Relaxed structures: TiNbGe2Si2

Shear strain was applied to TiNbGe2Si2 between [010] and [100]. The strain is the decrease of the right angle between them, in hundredths of a radian. Indices refer to the conventional cell of the ordered crystal (C2). Only the atoms relaxed in the strained cells.

TiNbGe2Si2 (C2), +0.75% shear strain between [010] and [100], relaxed in PBEsol (GPAW):
6
Lattice="4.2047 -2.4233 0 -4.223 -2.4549 0 0.0092 2.4417 -4.3496" pbc="T T T"
Nb -0.013 0.002 -4.345
Ge -3.469 -1.23 -2.175
Si -0.8 -1.222 -2.175
Ti 2.12 -1.21 -2.179
Ge -2.825 -2.451 0
Si 2.848 -2.428 0

TiNbGe2Si2 (C2), +1.5% shear strain between [010] and [100], relaxed in PBEsol (GPAW):
6
Lattice="4.1956 -2.4075 0 -4.2322 -2.4707 0 0.0183 2.4417 -4.3496" pbc="T T T"
Nb -0.013 0.002 -4.341
Ge -3.474 -1.242 -2.175
Si -0.805 -1.225 -2.174
Ti 2.116 -1.201 -2.183
Ge -2.834 -2.464 0
Si 2.839 -2.416 -0.001

TiNbGe2Si2 (C2), +2.25% shear strain between [010] and [100], relaxed in PBEsol (GPAW):
6
Lattice="4.1864 -2.3917 0 -4.2413 -2.4865 0 0.0275 2.4417 -4.3496" pbc="T T T"
Nb -0.013 0.001 -4.337
Ge -3.478 -1.254 -2.175
Si -0.809 -1.228 -2.174
Ti 2.111 -1.193 -2.186
Ge -2.843 -2.476 0
Si 2.83 -2.405 -0.001
